Relaxed structures: CrMnSb2O8

Films of CrMnSb2O8 were cut with (010) or (100) faces. Each has the bulk's composition, and bare surfaces. Indices refer to the conventional cell of the ordered crystal (Cmmm). The in-plane lattice was held at the bulk's, and all atoms relaxed.

The (010) surface of CrMnSb2O8 (Cmmm), 9.9 Å film, spin-polarized, not the ground state, relaxed in r2SCAN:
36
Lattice="6.091 0 0 0 6.4169 0 0 0 22.234" pbc="T T F"
O 0 0 6.425
O 3.045 0 6.468
Sb 1.511 0 7.673
Sb 4.58 0 7.673
O 1.509 2.007 7.68
O 4.582 2.007 7.68
Mn 0 3.208 7.746
O 1.509 4.41 7.68
O 4.582 4.41 7.68
Cr 3.045 3.208 7.899
O 0 0 9.004
O 3.045 0 9.062
O 0 3.208 9.83
O 3.045 3.208 9.828
Mn 0 0 11.117
Cr 3.045 0 11.117
O 1.507 1.248 11.117
O 4.584 1.248 11.117
Sb 1.496 3.208 11.117
Sb 4.595 3.208 11.117
O 1.507 5.169 11.117
O 4.584 5.169 11.117
O 0 3.208 12.404
O 3.045 3.208 12.406
O 0 0 13.23
O 3.045 0 13.172
Cr 3.045 3.208 14.335
Mn 0 3.208 14.488
Sb 1.511 0 14.561
Sb 4.58 0 14.561
O 1.509 2.007 14.554
O 4.582 2.007 14.554
O 1.509 4.41 14.554
O 4.582 4.41 14.554
O 0 0 15.809
O 3.045 0 15.766

The (010) surface of CrMnSb2O8 (Cmmm), 9.9 Å film, spin-polarized, not the ground state, relaxed in PBEsol:
36
Lattice="6.158 0 0 0 6.4152 0 0 0 22.234" pbc="T T F"
O 0 0 6.529
O 3.079 0 6.53
Sb 1.537 0 7.75
Sb 4.621 0 7.75
O 1.519 2.018 7.711
O 4.639 2.018 7.711
O 1.519 4.397 7.711
O 4.639 4.397 7.711
Mn 0 3.208 7.793
Cr 3.079 3.208 7.908
O 0 0 9.147
O 3.079 0 9.125
O 0 3.208 9.825
O 3.079 3.208 9.803
Mn 0 0 11.117
Cr 3.079 0 11.117
O 1.523 1.214 11.117
O 4.635 1.214 11.117
Sb 1.516 3.208 11.117
Sb 4.642 3.208 11.117
O 1.523 5.201 11.117
O 4.635 5.201 11.117
O 0 3.208 12.409
O 3.079 3.208 12.431
O 0 0 13.087
O 3.079 0 13.109
Cr 3.079 3.208 14.326
Mn 0 3.208 14.441
Sb 1.537 0 14.484
Sb 4.621 0 14.484
O 1.519 2.018 14.523
O 4.639 2.018 14.523
O 1.519 4.397 14.523
O 4.639 4.397 14.523
O 0 0 15.705
O 3.079 0 15.704

The (100) surface of CrMnSb2O8 (Cmmm), 9.6 Å film, spin-polarized, not the ground state, relaxed in r2SCAN:
36
Lattice="6.091 0 0 0 6.7566 0 0 0 21.8492" pbc="T T F"
O 1.509 3.378 6.582
O 4.582 3.378 6.582
O 0 1.328 7.573
O 3.045 1.329 7.587
Cr 3.045 3.378 7.571
O 0 5.428 7.573
O 3.045 5.427 7.587
Sb 1.522 0 7.743
Sb 4.569 0 7.743
Mn 0 3.378 7.655
O 1.527 3.378 8.963
O 4.564 3.378 8.963
O 1.514 0 9.677
O 4.577 0 9.677
Mn 0 0 10.925
Cr 3.045 0 10.925
O 3.045 2.049 10.925
O 0 2.089 10.925
Sb 1.517 3.378 10.925
Sb 4.574 3.378 10.925
O 0 4.668 10.925
O 3.045 4.708 10.925
O 1.514 0 12.172
O 4.577 0 12.172
O 1.527 3.378 12.886
O 4.564 3.378 12.886
Sb 1.522 0 14.107
Sb 4.569 0 14.107
Mn 0 3.378 14.194
O 0 1.328 14.277
O 3.045 1.329 14.262
Cr 3.045 3.378 14.278
O 0 5.428 14.277
O 3.045 5.427 14.262
O 1.509 3.378 15.267
O 4.582 3.378 15.267

The (100) surface of CrMnSb2O8 (Cmmm), 9.6 Å film, spin-polarized, not the ground state, relaxed in PBEsol:
36
Lattice="6.158 0 0 0 6.6118 0 0 0 21.8492" pbc="T T F"
O 1.668 3.306 6.602
O 4.49 3.306 6.602
Cr 3.079 3.306 7.537
Sb 1.555 0 7.671
Sb 4.603 0 7.671
O 0 1.4 7.692
O 0 5.212 7.692
Mn 0 3.306 7.783
O 3.079 1.581 7.99
O 3.079 5.031 7.99
O 1.438 3.306 8.977
O 4.72 3.306 8.977
O 1.495 0 9.712
O 4.663 0 9.712
Mn 0 0 10.925
Cr 3.079 0 10.925
O 0 1.967 10.925
O 3.079 2.009 10.925
Sb 1.529 3.306 10.925
Sb 4.629 3.306 10.925
O 0 4.644 10.925
O 3.079 4.603 10.925
O 1.495 0 12.137
O 4.663 0 12.137
O 1.438 3.306 12.872
O 4.72 3.306 12.872
O 3.079 1.581 13.859
O 3.079 5.031 13.859
Mn 0 3.306 14.066
Sb 1.555 0 14.178
Sb 4.603 0 14.178
O 0 1.4 14.157
O 0 5.212 14.157
Cr 3.079 3.306 14.312
O 1.668 3.306 15.247
O 4.49 3.306 15.247
